Relaxed structures: ZrTi2TaGe2

In ZrTi2TaGe2, one Ti atom in 8 was replaced by Mn or Hf. All runs used one cell of 24 atoms, in which the atoms and the lattice relaxed.

ZrTi2TaGe2 (P4mm), relaxed in r2SCAN+rVV10:
{"group": "P4mm", "cell": {"a": 3.711, "c": 7.373}, "sites": [["Ge", "1a", 0, 0, 0.1103], ["Ge", "1b", 0.5, 0.5, 0.6304], ["Ta", "1a", 0, 0, 0.7309], ["Ti", "2c", 0, 0.5, 0.373], ["Zr", "1b", 0.5, 0.5, 0.0009]]}

Mn substituting for Ti in ZrTi2TaGe2 (P4mm), 1 in 8, spin-polarized, relaxed in r2SCAN:
{"group": "Imm2", "cell": {"a": 7.41, "b": 7.438, "c": 14.699}, "sites": [["Ge", "4c", 0.2467, 0, 0.0657], ["Ge", "4c", 0.2499, 0.5, 0.0643], ["Ge", "4d", 0, 0.2477, 0.8041], ["Ge", "4d", 0, 0.2508, 0.3062], ["Mn", "2a", 0, 0, 0.9361], ["Ta", "4d", 0, 0.2504, 0.1158], ["Ta", "4d", 0, 0.2508, 0.615], ["Ti", "2a", 0, 0, 0.4361], ["Ti", "2b", 0, 0.5, 0.4376], ["Ti", "2b", 0, 0.5, 0.9354], ["Ti", "8e", 0.2416, 0.2427, 0.9367], ["Zr", "4c", 0.2496, 0.5, 0.2502], ["Zr", "4c", 0.2498, 0.5, 0.7513]]}

Mn substituting for Ti in ZrTi2TaGe2 (P4mm), 1 in 8, spin-polarized, relaxed in PBEsol:
{"group": "Imm2", "cell": {"a": 7.338, "b": 7.347, "c": 14.598}, "sites": [["Ge", "4c", 0.2451, 0.5, 0.0657], ["Ge", "4c", 0.2493, 0, 0.0636], ["Ge", "4d", 0, 0.2496, 0.3075], ["Ge", "4d", 0, 0.2533, 0.8036], ["Mn", "2b", 0, 0.5, 0.9359], ["Ta", "4d", 0, 0.2492, 0.1169], ["Ta", "4d", 0, 0.2499, 0.6144], ["Ti", "2a", 0, 0, 0.4384], ["Ti", "2a", 0, 0, 0.9345], ["Ti", "2b", 0, 0.5, 0.4367], ["Ti", "8e", 0.2381, 0.2589, 0.9362], ["Zr", "4c", 0.2488, 0, 0.2502], ["Zr", "4c", 0.2496, 0.5, 0.2515]]}

Mn substituting for Ti in ZrTi2TaGe2 (P4mm), 1 in 8, spin-polarized, relaxed in r2SCAN+rVV10:
{"group": "Imm2", "cell": {"a": 7.387, "b": 7.414, "c": 14.664}, "sites": [["Ge", "4c", 0.2465, 0.5, 0.0657], ["Ge", "4c", 0.2499, 0, 0.0643], ["Ge", "4d", 0, 0.2493, 0.3063], ["Ge", "4d", 0, 0.2524, 0.8041], ["Mn", "2b", 0, 0.5, 0.936], ["Ta", "4d", 0, 0.2492, 0.615], ["Ta", "4d", 0, 0.2495, 0.1159], ["Ti", "2a", 0, 0, 0.4377], ["Ti", "2a", 0, 0, 0.9354], ["Ti", "2b", 0, 0.5, 0.4362], ["Ti", "8e", 0.2413, 0.2575, 0.9366], ["Zr", "4c", 0.2495, 0, 0.2502], ["Zr", "4c", 0.2499, 0, 0.7512]]}

Mn substituting for Ti in ZrTi2TaGe2 (P4mm), 1 in 8, spin-polarized, relaxed in HSE06:
{"group": "Imm2", "cell": {"a": 7.454, "b": 7.465, "c": 14.69}, "sites": [["Ge", "4c", 0.2496, 0.5, 0.5651], ["Ge", "4c", 0.2499, 0.5, 0.0659], ["Ge", "4d", 0, 0.2488, 0.3036], ["Ge", "4d", 0, 0.2494, 0.8051], ["Mn", "2b", 0, 0.5, 0.436], ["Ta", "4d", 0, 0.2488, 0.1156], ["Ta", "4d", 0, 0.2498, 0.616], ["Ti", "2a", 0, 0, 0.437], ["Ti", "2a", 0, 0, 0.9362], ["Ti", "2b", 0, 0.5, 0.9362], ["Ti", "8e", 0.2489, 0.2493, 0.4363], ["Zr", "4c", 0.2496, 0.5, 0.2512], ["Zr", "4c", 0.2499, 0, 0.2508]]}

Hf substituting for Ti in ZrTi2TaGe2 (P4mm), 1 in 8, relaxed in r2SCAN:
{"group": "Imm2", "cell": {"a": 7.47, "b": 7.488, "c": 14.835}, "sites": [["Ge", "4c", 0.2458, 0, 0.9457], ["Ge", "4c", 0.2494, 0, 0.4461], ["Ge", "4d", 0, 0.2442, 0.1838], ["Ge", "4d", 0, 0.2497, 0.6839], ["Hf", "2b", 0, 0.5, 0.3132], ["Ta", "4c", 0.2486, 0.5, 0.6339], ["Ta", "4c", 0.2492, 0.5, 0.1351], ["Ti", "2a", 0, 0, 0.3147], ["Ti", "2a", 0, 0, 0.8125], ["Ti", "2b", 0, 0.5, 0.8134], ["Ti", "8e", 0.2447, 0.2568, 0.8135], ["Zr", "4d", 0, 0.2509, 0.4993], ["Zr", "4d", 0, 0.2514, 0.9998]]}

Hf substituting for Ti in ZrTi2TaGe2 (P4mm), 1 in 8, relaxed in PBEsol:
{"group": "Imm2", "cell": {"a": 7.396, "b": 7.42, "c": 14.766}, "sites": [["Ge", "4c", 0.2454, 0, 0.9459], ["Ge", "4c", 0.2492, 0, 0.4461], ["Ge", "4d", 0, 0.244, 0.1838], ["Ge", "4d", 0, 0.2493, 0.6839], ["Hf", "2b", 0, 0.5, 0.3134], ["Ta", "4c", 0.2482, 0.5, 0.6331], ["Ta", "4c", 0.2489, 0.5, 0.1342], ["Ti", "2a", 0, 0, 0.3148], ["Ti", "2a", 0, 0, 0.8128], ["Ti", "2b", 0, 0.5, 0.8136], ["Ti", "8e", 0.2448, 0.2565, 0.8138], ["Zr", "4d", 0, 0.2512, 0.4995], ["Zr", "4d", 0, 0.2516, 0]]}

Hf substituting for Ti in ZrTi2TaGe2 (P4mm), 1 in 8, relaxed in r2SCAN+rVV10:
{"group": "Imm2", "cell": {"a": 7.446, "b": 7.467, "c": 14.802}, "sites": [["Ge", "4c", 0.2458, 0.5, 0.9457], ["Ge", "4c", 0.2494, 0.5, 0.4461], ["Ge", "4d", 0, 0.2504, 0.6839], ["Ge", "4d", 0, 0.2558, 0.1838], ["Hf", "2a", 0, 0, 0.3132], ["Ta", "4c", 0.2485, 0, 0.6338], ["Ta", "4c", 0.2491, 0, 0.135], ["Ti", "2a", 0, 0, 0.8134], ["Ti", "2b", 0, 0.5, 0.3147], ["Ti", "2b", 0, 0.5, 0.8126], ["Ti", "8e", 0.2448, 0.2434, 0.8135], ["Zr", "4d", 0, 0.2486, 0.9998], ["Zr", "4d", 0, 0.2491, 0.4994]]}

Hf substituting for Ti in ZrTi2TaGe2 (P4mm), 1 in 8, relaxed in HSE06:
{"group": "Imm2", "cell": {"a": 7.456, "b": 7.483, "c": 14.804}, "sites": [["Ge", "4c", 0.2454, 0, 0.9452], ["Ge", "4c", 0.2495, 0, 0.4457], ["Ge", "4d", 0, 0.2437, 0.1842], ["Ge", "4d", 0, 0.2501, 0.6843], ["Hf", "2b", 0, 0.5, 0.313], ["Ta", "4c", 0.2486, 0.5, 0.6338], ["Ta", "4c", 0.2493, 0.5, 0.1353], ["Ti", "2a", 0, 0, 0.3148], ["Ti", "2a", 0, 0, 0.8122], ["Ti", "2b", 0, 0.5, 0.8135], ["Ti", "8e", 0.2443, 0.2575, 0.8135], ["Zr", "4d", 0, 0.2509, 0.4993], ["Zr", "4d", 0, 0.2515, 0.9999]]}
